Relaxed structures from a DFT study of W on B's site in BN (F-43m)

They can include metastable forms and reference structures, such as a clean host or a free molecule. Learned potentials proposed many of the starting structures, and made any amorphous part.

A periodic cell (B63N64W, charge +3), relaxed in r2SCAN:
128
Lattice="-7.2194 0 7.2194 0 7.2194 7.2194 -7.2194 7.2194 0" pbc="T T T"
B -1.887 1.884 0.034
B -3.61 3.609 0.013
B -5.334 5.333 0.033
W -7.22 7.217 0.035
B -3.627 1.817 1.819
B -5.402 3.592 1.819
B -1.818 3.625 1.819
B -3.594 5.401 1.819
B -1.892 0.023 1.887
B -0.024 1.89 1.887
B -7.196 5.327 1.887
B -5.328 7.195 1.887
N -2.71 2.709 2.707
N -4.51 4.509 2.707
N -6.317 6.315 2.708
N -8.123 8.122 2.708
B -3.612 0.009 3.611
B -5.402 1.817 3.592
B -1.819 1.817 3.625
B -7.21 3.607 3.611
B -3.61 3.609 3.611
B -0.011 3.611 3.611
B -9.027 5.411 3.63
B -5.402 5.4 3.625
B -1.818 5.401 3.592
B -7.22 7.218 3.631
B -3.608 7.208 3.611
B -5.413 9.025 3.63
N -4.51 2.709 4.507
N -6.315 4.512 4.509
N -2.711 4.508 4.507
N -8.122 6.317 4.511
N -4.514 6.313 4.509
N -9.926 8.124 4.509
N -6.318 8.12 4.511
N -8.125 9.925 4.509
B -5.337 0.032 5.333
B -7.187 1.881 5.333
B -0.033 5.337 5.333
B -1.883 7.186 5.333
B -3.594 1.817 5.402
B -9.024 3.626 5.414
B -5.402 3.625 5.402
B -1.819 3.593 5.402
B -10.813 5.414 5.413
B -7.216 5.418 5.418
B -3.627 5.4 5.402
B -9.02 7.222 5.418
B -5.42 7.215 5.418
B -7.224 9.019 5.418
B -3.627 9.023 5.413
B -5.416 10.811 5.414
N -6.313 2.714 6.31
N -8.121 4.513 6.315
N -4.513 4.511 6.311
N -9.925 6.317 6.315
N -6.317 6.316 6.314
N -2.717 6.311 6.31
N -11.723 8.126 6.31
N -8.122 8.121 6.314
N -4.514 8.12 6.315
N -9.926 9.925 6.311
N -6.319 9.924 6.315
N -8.127 11.723 6.31
B -5.332 1.887 7.192
B -7.218 3.631 7.217
B -3.61 3.609 7.21
B -1.889 5.331 7.192
B -9.02 5.418 7.222
B -5.419 5.417 7.215
B -10.807 7.22 7.217
B -7.22 7.218 7.219
B -3.633 7.216 7.217
B -9.021 9.019 7.215
B -5.42 9.019 7.222
B -7.222 10.806 7.217
N -8.124 2.712 8.123
N -9.927 4.511 8.122
N -6.317 4.513 8.119
N -11.725 6.314 8.123
N -8.122 6.316 8.119
N -4.514 6.316 8.119
N -9.925 8.121 8.119
N -6.318 8.121 8.119
N -2.715 8.123 8.123
N -8.123 9.924 8.119
N -4.513 9.925 8.122
N -11.707 9.95 8.121
N -9.952 11.706 8.122
N -6.316 11.724 8.123
N -13.374 8.28 8.261
N -8.284 13.376 8.261
B -5.412 3.629 9.026
B -7.223 5.418 9.019
B -3.63 5.41 9.026
B -9.021 7.215 9.019
B -5.419 7.222 9.019
B -10.81 9.026 9.026
B -7.217 9.019 9.019
B -9.028 10.808 9.026
N -8.125 4.511 9.923
N -9.927 6.313 9.923
N -6.318 6.316 9.922
N -11.708 8.123 9.948
N -8.122 8.12 9.922
N -4.513 8.124 9.923
N -13.535 9.949 9.948
N -9.926 9.925 9.926
N -6.314 9.926 9.923
N -11.733 11.732 9.926
N -8.124 11.707 9.948
N -9.951 13.534 9.948
B -5.415 5.413 10.812
B -7.22 7.218 10.805
B -9.025 9.024 10.812
B -10.829 10.828 10.83
N -8.128 6.31 11.717
N -9.945 8.121 11.711
N -6.311 8.127 11.718
N -11.732 9.926 11.732
N -8.123 9.943 11.711
N -13.537 11.713 11.712
N -9.927 11.731 11.732
N -11.714 13.535 11.711
N -8.246 8.241 13.389
N -13.414 13.416 13.391
N -9.944 9.942 13.534
N -11.716 11.714 13.534

A periodic cell (B63N64W, charge +1, atomic moments summing to 1.9 μB), relaxed in r2SCAN:
128
Lattice="-7.2194 0 7.2194 0 7.2194 7.2194 -7.2194 7.2194 0" pbc="T T T"
B -3.61 3.609 0.001
W -7.219 7.222 0.02
B -3.617 1.807 1.809
B -5.412 3.602 1.809
B -1.809 3.615 1.809
B -3.604 5.41 1.809
N -2.708 2.706 2.705
N -4.513 4.511 2.705
N -6.32 6.318 2.707
N -8.12 8.118 2.707
B -3.611 0.001 3.611
B -5.411 1.808 3.603
B -1.81 1.809 3.615
B -7.218 3.607 3.611
B -3.61 3.609 3.61
B -0.002 3.61 3.61
B -9.03 5.409 3.624
B -5.41 5.409 3.615
B -1.809 5.41 3.603
B -7.22 7.218 3.617
B -3.609 7.216 3.61
B -5.41 9.028 3.625
N -4.512 2.706 4.51
N -6.316 4.512 4.51
N -2.708 4.511 4.51
N -8.123 6.315 4.512
N -4.513 6.315 4.511
N -9.926 8.122 4.511
N -6.317 8.121 4.512
N -8.124 9.925 4.51
B -3.604 1.808 5.41
B -9.029 3.622 5.41
B -5.411 3.615 5.41
B -1.81 3.602 5.41
B -10.816 5.409 5.41
B -7.218 5.415 5.416
B -3.617 5.41 5.411
B -9.023 7.22 5.416
B -5.417 7.217 5.416
B -7.221 9.022 5.416
B -3.623 9.028 5.41
B -5.411 10.815 5.41
N -6.319 2.708 6.316
N -8.123 4.512 6.315
N -4.513 4.512 6.313
N -9.926 6.316 6.315
N -6.318 6.316 6.315
N -2.71 6.318 6.317
N -11.729 8.119 6.317
N -8.122 8.12 6.315
N -4.514 8.121 6.314
N -9.927 9.925 6.313
N -6.317 9.925 6.315
N -8.121 11.728 6.316
B -7.219 3.616 7.218
B -3.61 3.609 7.217
B -9.023 5.415 7.221
B -5.417 5.415 7.217
B -10.822 7.219 7.219
B -7.22 7.218 7.219
B -3.618 7.218 7.218
B -9.023 9.022 7.217
B -5.417 9.021 7.221
B -12.574 9.084 7.229
B -7.221 10.821 7.218
B -9.084 12.573 7.23
N -8.12 2.708 8.118
N -9.927 4.511 8.121
N -6.317 4.512 8.12
N -11.73 6.318 8.118
N -8.122 6.316 8.12
N -4.514 6.315 8.12
N -9.926 8.122 8.12
N -6.318 8.12 8.12
N -2.71 8.119 8.117
N -8.123 9.925 8.12
N -4.513 9.926 8.121
N -11.701 9.957 8.125
N -9.959 11.699 8.124
N -6.32 11.728 8.118
N -13.351 8.304 8.301
N -8.306 13.354 8.299
B -5.41 3.624 9.029
B -7.221 5.415 9.022
B -3.625 5.409 9.029
B -9.023 7.217 9.022
B -5.417 7.22 9.022
B -10.815 9.028 9.029
B -7.218 9.022 9.022
B -9.03 10.814 9.029
B -12.572 7.232 9.085
B -14.424 9.085 9.084
B -7.235 12.571 9.083
B -9.087 14.424 9.085
N -8.123 4.511 9.924
N -9.926 6.314 9.924
N -6.317 6.316 9.923
N -8.123 8.122 9.923
N -4.513 8.122 9.924
N -9.927 9.925 9.926
N -6.316 9.925 9.924
N -11.732 11.731 9.926
N -11.7 8.124 9.957
N -13.533 9.957 9.956
N -8.126 11.698 9.957
N -9.96 13.532 9.957
B -5.411 5.409 10.816
B -7.22 7.218 10.82
B -9.029 9.027 10.816
B -10.83 10.828 10.829
N -8.121 6.317 11.726
N -9.957 8.124 11.7
N -6.319 8.12 11.725
N -11.731 9.926 11.731
N -8.126 9.954 11.701
N -13.534 11.702 11.701
N -9.928 11.73 11.73
N -11.703 13.532 11.7
B -9.082 7.231 12.574
B -7.234 9.079 12.574
B -14.426 12.576 12.576
B -12.577 14.425 12.574
N -8.294 8.29 13.358
N -13.366 13.367 13.359
N -9.956 9.955 13.532
N -11.703 11.702 13.532
B -9.083 9.082 14.422
B -12.576 12.574 14.422

A periodic cell (B63N64W, charge -1), relaxed in r2SCAN:
128
Lattice="-7.2194 0 7.2194 0 7.2194 7.2194 -7.2194 7.2194 0" pbc="T T T"
B -3.607 1.8 1.811
B -5.413 3.606 1.812
B -1.803 3.606 1.812
B -3.608 5.415 1.811
B -9.009 7.189 1.824
B -5.383 7.239 1.868
B -7.189 9.043 1.88
N -2.702 2.704 2.714
N -4.508 4.51 2.715
N -6.31 6.313 2.725
N -8.113 8.118 2.729
B -5.407 1.803 3.621
B -7.222 3.627 3.6
B -3.605 3.608 3.62
B -9.024 5.416 3.611
B -5.412 5.416 3.622
B -1.804 5.414 3.621
B -10.818 7.213 3.609
B -7.214 7.215 3.619
B -9.017 9.017 3.621
N -4.506 2.704 4.523
N -6.311 4.512 4.518
N -2.702 4.51 4.522
N -8.119 6.314 4.519
N -4.509 6.317 4.519
N -9.918 8.121 4.516
N -6.311 8.124 4.518
N -8.116 9.925 4.519
B -9.037 3.635 5.407
B -5.407 3.611 5.425
B -10.819 5.413 5.411
B -7.216 5.414 5.42
B -3.609 5.415 5.427
B -12.598 7.176 5.431
B -9.021 7.218 5.42
B -5.412 7.221 5.42
B -1.886 7.251 5.367
B -10.812 9.017 5.429
B -7.214 9.024 5.422
B -3.63 9.037 5.408
B -9.017 10.825 5.431
B -7.186 12.561 5.4
N -6.325 2.707 6.322
N -8.121 4.513 6.32
N -4.509 4.515 6.321
N -9.919 6.312 6.322
N -6.314 6.318 6.322
N -2.71 6.325 6.324
N -11.694 8.113 6.33
N -8.117 8.12 6.323
N -4.512 8.124 6.319
N -9.917 9.926 6.322
N -6.311 9.925 6.321
N -8.112 11.716 6.325
W -7.199 0.163 7.055
B -10.834 3.618 7.218
B -7.216 3.605 7.227
B -9.022 5.413 7.226
B -5.41 5.414 7.226
B -10.819 7.217 7.229
B -7.216 7.22 7.226
B -3.606 7.218 7.228
B -9.02 9.025 7.228
B -5.41 9.025 7.226
B -1.886 9.079 7.193
B -10.817 10.837 7.232
B -7.215 10.827 7.23
B -5.381 12.571 7.201
B -12.602 9.015 7.264
B -9.006 12.627 7.255
N -8.118 2.697 8.119
N -9.925 4.511 8.128
N -6.315 4.513 8.127
N -11.733 6.315 8.127
N -8.118 6.317 8.126
N -4.512 6.319 8.125
N -9.919 8.121 8.131
N -6.314 8.122 8.127
N -2.71 8.121 8.119
N -8.117 9.923 8.13
N -4.51 9.925 8.129
N -11.692 9.963 8.124
N -9.94 11.718 8.124
N -6.31 11.717 8.13
N -8.21 13.395 8.274
N -13.359 8.29 8.355
B -7.218 5.414 9.031
B -9.022 7.22 9.032
B -5.41 7.221 9.033
B -10.82 9.034 9.03
B -7.215 9.025 9.033
B -12.622 10.837 9.031
B -9.023 10.833 9.028
B -10.824 12.635 9.03
B -7.236 12.611 9.055
N -8.122 4.513 9.931
N -9.924 6.315 9.931
N -6.316 6.319 9.931
N -8.12 8.123 9.931
N -4.509 8.125 9.931
N -9.927 9.935 9.922
N -6.31 9.925 9.933
N -11.727 11.736 9.925
N -8.119 11.713 9.949
N -9.941 13.539 9.946
N -11.698 8.125 9.959
N -13.531 9.965 9.963
B -10.835 7.226 10.826
B -7.217 7.219 10.844
B -12.627 9.032 10.839
B -9.037 9.039 10.809
B -14.43 10.831 10.834
B -10.828 10.837 10.826
B -12.622 12.633 10.824
N -8.12 6.323 11.746
N -9.976 8.132 11.682
N -6.327 8.123 11.743
N -11.731 9.932 11.729
N -8.131 9.988 11.675
N -13.528 11.698 11.696
N -9.926 11.739 11.728
N -11.692 13.536 11.699
B -7.268 9.116 12.554
B -12.627 10.822 12.633
N -8.389 8.379 13.284
N -13.352 13.297 13.366
N -9.975 9.979 13.533
N -11.697 11.701 13.538

A periodic cell (B63N64W, charge -1, atomic moments summing to 1.6 μB), relaxed in r2SCAN:
128
Lattice="-7.2194 0 7.2194 0 7.2194 7.2194 -7.2194 7.2194 0" pbc="T T T"
B -3.61 1.805 1.814
B -5.412 3.606 1.815
B -7.233 5.406 1.833
B -9.025 7.202 1.831
N -2.704 2.709 2.717
N -4.507 4.513 2.717
N -6.313 6.319 2.723
N -8.116 8.122 2.722
B -5.408 1.808 3.631
B -7.224 3.628 3.604
B -3.606 3.611 3.621
B -9.021 5.416 3.613
B -5.415 5.42 3.619
B -1.804 5.415 3.63
B -10.812 7.214 3.607
B -7.216 7.221 3.615
B -9.016 9.021 3.619
N -4.507 2.709 4.526
N -6.313 4.518 4.518
N -2.704 4.514 4.526
N -8.119 6.318 4.518
N -4.513 6.319 4.518
N -9.919 8.123 4.518
N -6.312 8.125 4.517
N -8.118 9.924 4.518
B -7.26 1.903 5.371
B -9.037 3.632 5.413
B -5.413 3.62 5.429
B -10.809 5.403 5.415
B -7.217 5.418 5.42
B -3.613 5.419 5.428
B -12.546 7.173 5.386
B -9.019 7.22 5.42
B -5.413 7.224 5.42
B -1.896 7.267 5.371
B -10.819 9.022 5.429
B -7.214 9.025 5.42
B -9.018 10.823 5.429
B -7.168 12.549 5.385
N -6.322 2.728 6.324
N -8.122 4.519 6.321
N -4.511 4.518 6.323
N -9.917 6.315 6.322
N -6.315 6.321 6.324
N -2.722 6.329 6.325
N -11.71 8.113 6.327
N -8.117 8.122 6.324
N -4.515 8.128 6.321
N -9.92 9.925 6.323
N -6.309 9.923 6.321
N -8.109 11.714 6.326
B -9.073 1.861 7.213
B -10.828 3.613 7.222
B -7.22 3.618 7.232
B -9.021 5.415 7.23
B -5.412 5.417 7.229
B -10.818 7.216 7.233
B -7.215 7.222 7.229
B -3.613 7.227 7.232
B -9.02 9.025 7.23
B -5.41 9.027 7.23
B -10.825 10.832 7.233
B -7.211 10.824 7.233
B -12.622 9.032 7.261
B -9.023 12.628 7.261
N -8.121 2.723 8.126
N -9.922 4.516 8.133
N -6.315 4.519 8.131
N -11.716 6.315 8.127
N -8.117 6.32 8.131
N -4.514 6.32 8.131
N -9.918 8.123 8.132
N -6.314 8.123 8.131
N -2.716 8.126 8.126
N -8.117 9.924 8.132
N -4.511 9.927 8.133
N -11.704 9.953 8.123
N -9.946 11.711 8.123
N -6.309 11.72 8.128
N -13.398 8.252 8.289
N -8.242 13.403 8.288
B -9.019 3.616 9.033
B -10.821 5.418 9.033
B -7.217 5.417 9.037
B -9.02 7.22 9.037
B -5.411 7.223 9.037
B -10.825 9.03 9.03
B -7.214 9.026 9.037
B -12.626 10.833 9.03
B -9.024 10.831 9.03
B -10.826 12.633 9.03
B -12.621 7.239 9.053
B -14.416 9.033 9.051
N -8.12 4.518 9.939
N -9.92 6.318 9.938
N -6.314 6.319 9.939
N -11.709 8.123 9.947
N -8.118 8.124 9.938
N -4.511 8.125 9.939
N -13.533 9.949 9.948
N -9.927 9.933 9.922
N -6.311 9.925 9.94
N -11.725 11.732 9.924
N -8.117 11.716 9.947
N -9.942 13.54 9.947
B -10.842 7.229 10.824
B -12.629 9.028 10.833
B -9.034 9.041 10.817
B -14.428 10.818 10.826
B -10.826 10.833 10.828
B -12.618 12.624 10.821
B -7.215 7.222 10.853
N -9.977 8.133 11.684
N -11.73 9.928 11.727
N -8.127 9.984 11.684
N -13.525 11.685 11.69
N -9.922 11.737 11.727
N -11.68 13.53 11.691
N -8.112 6.328 11.762
N -6.321 8.117 11.763
B -10.845 9.043 12.634
B -12.616 10.815 12.634
N -8.392 8.401 13.304
N -13.277 13.278 13.335
N -9.974 9.98 13.543
N -11.682 11.688 13.543
W -7.242 7.245 14.19
B -12.579 12.583 14.433

A periodic cell (B63N64W, charge -3), relaxed in r2SCAN:
128
Lattice="-7.2194 0 7.2194 0 7.2194 7.2194 -7.2194 7.2194 0" pbc="T T T"
B -5.363 5.361 0.048
B -1.805 3.613 1.806
B -7.233 5.462 1.79
B -5.463 7.232 1.794
N -2.714 2.713 2.712
N -4.518 4.518 2.713
N -6.328 6.325 2.734
N -8.131 8.129 2.724
B -3.619 3.618 3.619
B -5.429 5.427 3.616
B -10.814 7.218 3.596
B -7.224 7.223 3.614
B -9.025 9.024 3.614
B -7.219 10.813 3.596
N -4.519 2.714 4.516
N -6.324 4.517 4.516
N -2.716 4.518 4.516
N -8.128 6.318 4.517
N -4.518 6.322 4.516
N -9.924 8.128 4.513
N -6.32 8.127 4.518
N -8.13 9.923 4.513
B -5.336 0.04 5.34
B -0.047 5.342 5.347
B -5.429 3.615 5.43
B -7.225 5.414 5.415
B -3.616 5.426 5.429
B -9.029 7.221 5.414
B -5.416 7.223 5.415
B -10.824 9.031 5.428
B -7.222 9.029 5.414
B -9.033 10.822 5.428
B -7.234 1.789 5.473
B -1.8 7.238 5.465
N -6.328 2.738 6.327
N -8.129 4.519 6.318
N -4.519 4.516 6.321
N -9.922 6.316 6.315
N -6.323 6.321 6.321
N -2.739 6.326 6.325
N -11.697 8.135 6.314
N -8.125 8.124 6.319
N -4.52 8.127 6.318
N -9.929 9.926 6.319
N -6.317 9.921 6.315
N -8.138 11.695 6.315
B -5.465 1.792 7.234
B -7.225 3.614 7.225
B -9.031 5.414 7.223
B -5.415 5.413 7.225
B -1.794 5.461 7.234
B -10.825 7.223 7.228
B -7.224 7.223 7.224
B -3.615 7.223 7.225
B -9.033 9.032 7.226
B -5.415 9.029 7.223
B -10.832 10.83 7.238
B -7.225 10.824 7.227
N -8.131 2.725 8.129
N -9.925 4.513 8.129
N -6.32 4.518 8.127
N -11.694 6.316 8.134
N -8.125 6.32 8.124
N -4.52 6.318 8.126
N -9.925 8.126 8.125
N -6.322 8.124 8.124
N -2.727 8.129 8.13
N -11.712 9.949 8.125
N -8.128 9.924 8.126
N -4.515 9.923 8.129
N -9.95 11.711 8.124
N -6.316 11.69 8.133
N -13.45 8.294 8.295
N -8.293 13.45 8.291
B -10.824 5.428 9.029
B -7.222 5.413 9.031
B -9.033 7.224 9.033
B -5.414 7.221 9.03
B -10.836 9.03 9.031
B -7.226 9.032 9.033
B -3.614 9.023 9.026
B -12.629 10.827 9.027
B -9.032 10.835 9.032
B -5.429 10.822 9.03
B -10.828 12.628 9.026
B -14.426 9.049 9.052
B -9.05 14.424 9.05
N -8.131 4.513 9.923
N -9.931 6.319 9.928
N -6.316 6.315 9.92
N -11.714 8.126 9.949
N -8.128 8.126 9.923
N -4.515 8.129 9.923
N -9.93 9.929 9.929
N -6.321 9.929 9.929
N -13.539 9.951 9.95
N -11.73 11.73 9.924
N -8.127 11.712 9.948
N -9.952 13.537 9.95
B -9.031 5.427 10.824
B -10.833 7.237 10.831
B -7.226 7.224 10.826
B -12.631 9.027 10.828
B -9.031 9.03 10.837
B -5.428 9.03 10.824
B -10.828 10.826 10.83
B -7.239 10.83 10.833
B -12.627 12.623 10.822
B -9.027 12.628 10.828
N -8.136 6.316 11.694
N -9.953 8.126 11.71
N -6.314 8.131 11.692
N -11.732 9.924 11.73
N -8.127 9.949 11.71
N -13.549 11.67 11.669
N -9.926 11.731 11.73
N -11.67 13.545 11.668
B -10.828 9.028 12.631
B -12.626 10.821 12.628
B -9.028 10.826 12.63
B -10.821 12.623 12.629
N -13.195 13.194 13.188
N -8.306 8.3 13.446
N -9.955 9.954 13.539
N -11.671 11.671 13.549
W -14.2 14.211 14.184
B -9.056 9.053 14.426
B -10.815 10.814 14.436

A periodic cell (B63N64W, charge -3, atomic moments summing to 1.5 μB), relaxed in r2SCAN:
128
Lattice="-7.2194 0 7.2194 0 7.2194 7.2194 -7.2194 7.2194 0" pbc="T T T"
B -1.808 3.616 1.807
B -7.254 5.398 1.857
N -2.717 2.707 2.709
N -4.523 4.514 2.708
N -6.325 6.322 2.73
N -8.129 8.127 2.726
B -3.617 3.615 3.617
B -5.422 5.431 3.62
B -7.223 7.221 3.615
B -9.026 9.023 3.616
B -7.215 10.814 3.598
N -4.521 2.707 4.516
N -6.322 4.516 4.516
N -2.713 4.513 4.513
N -8.131 6.318 4.518
N -4.521 6.321 4.513
N -9.933 8.122 4.515
N -6.322 8.124 4.515
N -8.128 9.919 4.508
B -7.272 1.879 5.398
B -5.422 3.619 5.43
B -7.225 5.416 5.416
B -3.617 5.426 5.425
B -9.031 7.219 5.416
B -5.411 7.221 5.413
B -10.833 9.028 5.429
B -7.222 9.024 5.413
B -9.027 10.822 5.425
B -1.539 7.016 5.685
N -6.327 2.733 6.322
N -8.132 4.519 6.317
N -4.521 4.514 6.32
N -9.931 6.314 6.314
N -6.324 6.318 6.318
N -2.771 6.31 6.309
N -11.729 8.113 6.317
N -8.127 8.119 6.319
N -4.519 8.121 6.314
N -9.931 9.926 6.321
N -6.316 9.917 6.313
N -8.089 11.689 6.274
B -1.536 5.686 7.018
B -7.227 3.616 7.226
B -9.033 5.414 7.223
B -5.41 5.413 7.223
B -10.834 7.218 7.229
B -7.223 7.218 7.222
B -3.609 7.209 7.211
B -9.034 9.032 7.226
B -5.414 9.02 7.214
B -7.229 10.822 7.218
B -3.613 10.82 7.21
B -12.635 9.056 7.267
B -10.813 10.854 7.261
N -8.132 2.732 8.13
N -9.932 4.515 8.125
N -6.321 4.516 8.124
N -11.719 6.319 8.119
N -8.127 6.318 8.12
N -4.52 6.314 8.122
N -9.932 8.123 8.123
N -6.323 8.12 8.122
N -2.718 8.12 8.12
N -11.719 9.948 8.116
N -8.13 9.922 8.12
N -4.52 9.921 8.124
N -6.329 11.716 8.12
N -9.993 11.661 8.18
N -13.394 8.32 8.306
N -8.293 13.392 8.375
B -10.831 5.429 9.029
B -7.223 5.413 9.025
B -9.034 7.222 9.034
B -5.415 7.211 9.022
B -12.649 7.253 9.034
B -10.837 9.034 9.036
B -7.236 9.026 9.029
B -3.617 9.018 9.021
B -12.63 10.829 9.029
B -9.068 10.839 9.015
B -5.429 10.823 9.023
B -10.817 12.597 9.008
B -14.421 9.055 9.052
B -9.064 14.414 9.08
N -8.13 4.511 9.921
N -9.931 6.32 9.927
N -6.317 6.313 9.92
N -11.723 8.119 9.94
N -8.13 8.119 9.926
N -4.523 8.122 9.927
N -9.933 9.927 9.923
N -6.325 9.922 9.931
N -13.547 9.952 9.95
N -11.743 11.729 9.926
N -8.131 11.7 9.963
N -9.963 13.532 9.962
B -9.03 5.424 10.826
B -7.236 7.21 10.832
B -10.82 7.261 10.85
B -12.631 9.027 10.828
B -9.073 9.015 10.839
B -5.429 9.022 10.84
B -10.838 10.819 10.821
B -7.241 10.831 10.832
B -12.624 12.612 10.807
B -9.035 12.625 10.834
B -10.827 14.426 10.82
N -8.093 6.272 11.688
N -6.331 8.111 11.743
N -10.004 8.191 11.65
N -11.746 9.929 11.726
N -8.134 9.966 11.698
N -13.515 11.665 11.662
N -9.933 11.729 11.728
N -11.687 13.531 11.68
B -14.386 12.549 12.549
B -10.821 9.01 12.596
B -12.622 10.806 12.617
B -9.042 10.833 12.628
B -10.822 12.616 12.626
B -12.563 14.396 12.572
N -13.266 13.266 13.272
N -8.32 8.398 13.382
N -9.973 9.969 13.534
N -11.688 11.679 13.536
W -14.38 14.337 14.297
B -9.068 9.085 14.416
B -12.594 12.597 14.425

A periodic cell (B63N64W, charge -2, atomic moments summing to 0.8 μB), relaxed in r2SCAN:
128
Lattice="-7.2194 0 7.2194 0 7.2194 7.2194 -7.2194 7.2194 0" pbc="T T T"
B -3.614 1.806 1.808
B -5.421 3.611 1.809
B -1.806 3.615 1.809
B -7.249 5.426 1.841
B -9.049 7.207 1.846
B -5.444 7.25 1.812
N -2.715 2.714 2.714
N -4.519 4.519 2.711
N -6.325 6.325 2.728
N -8.13 8.131 2.726
B -5.421 1.807 3.616
B -3.617 3.617 3.619
B -5.424 5.427 3.617
B -1.812 5.421 3.608
B -7.224 7.225 3.614
B -9.026 9.025 3.617
N -4.518 2.712 4.519
N -6.322 4.517 4.516
N -2.715 4.518 4.518
N -8.128 6.318 4.516
N -4.519 6.322 4.514
N -9.928 8.126 4.514
N -6.319 8.127 4.516
N -8.127 9.926 4.513
B -12.547 7.211 5.347
B -7.221 12.536 5.324
B -7.257 1.85 5.432
B -5.424 3.617 5.43
B -7.224 5.416 5.417
B -3.621 5.427 5.43
B -9.028 7.221 5.416
B -5.415 7.224 5.416
B -10.827 9.028 5.427
B -7.221 9.027 5.415
B -9.032 10.824 5.424
B -1.801 7.244 5.467
N -6.327 2.733 6.325
N -8.129 4.518 6.318
N -4.518 4.515 6.321
N -9.924 6.315 6.315
N -6.321 6.32 6.319
N -2.743 6.327 6.327
N -11.717 8.121 6.317
N -8.124 8.123 6.319
N -4.519 8.129 6.319
N -9.929 9.926 6.319
N -6.316 9.925 6.315
N -8.124 11.71 6.311
B -5.452 1.803 7.249
B -9.055 1.851 7.207
B -7.225 3.615 7.228
B -12.566 5.357 7.213
B -9.029 5.415 7.223
B -5.415 5.415 7.226
B -1.794 5.462 7.239
B -10.829 7.223 7.226
B -7.222 7.221 7.223
B -3.616 7.224 7.226
B -9.03 9.029 7.224
B -5.415 9.029 7.223
B -10.832 10.83 7.236
B -7.224 10.831 7.223
N -8.13 2.728 8.132
N -9.928 4.514 8.126
N -6.319 4.518 8.127
N -11.715 6.317 8.121
N -8.124 6.319 8.123
N -4.519 6.319 8.128
N -9.926 8.124 8.124
N -6.32 8.124 8.124
N -2.719 8.129 8.129
N -11.714 9.944 8.119
N -8.125 9.927 8.124
N -4.515 9.928 8.127
N -9.95 11.71 8.118
N -6.317 11.723 8.121
N -13.454 8.282 8.288
N -8.286 13.422 8.326
B -10.828 5.425 9.028
B -7.222 5.414 9.03
B -9.03 7.222 9.032
B -5.414 7.221 9.03
B -10.835 9.028 9.028
B -7.223 9.028 9.031
B -12.63 10.825 9.025
B -9.034 10.831 9.028
B -10.828 12.626 9.024
B -14.426 9.049 9.053
N -8.128 4.513 9.926
N -9.931 6.319 9.928
N -6.315 6.315 9.925
N -11.715 8.121 9.944
N -8.124 8.124 9.927
N -4.515 8.127 9.928
N -13.539 9.949 9.948
N -9.928 9.925 9.924
N -6.32 9.929 9.93
N -11.727 11.726 9.918
N -8.124 11.707 9.951
N -9.954 13.537 9.952
B -10.833 7.234 10.831
B -7.225 7.219 10.835
B -12.631 9.025 10.827
B -9.034 9.027 10.831
B -14.434 10.812 10.814
B -10.826 10.823 10.825
B -7.234 10.832 10.831
B -12.619 12.618 10.81
B -9.029 12.63 10.83
B -10.817 14.433 10.818
N -8.122 6.31 11.712
N -9.951 8.12 11.708
N -6.319 8.12 11.729
N -11.728 9.919 11.726
N -8.126 9.956 11.702
N -13.533 11.667 11.667
N -9.923 11.728 11.726
N -11.672 13.534 11.673
B -10.828 9.025 12.63
B -12.618 10.808 12.622
B -9.03 10.831 12.631
B -10.81 12.619 12.624
N -13.225 13.214 13.213
N -8.304 8.344 13.411
N -9.958 9.957 13.539
N -11.674 11.675 13.538
W -14.315 14.238 14.209
B -10.819 10.818 14.434
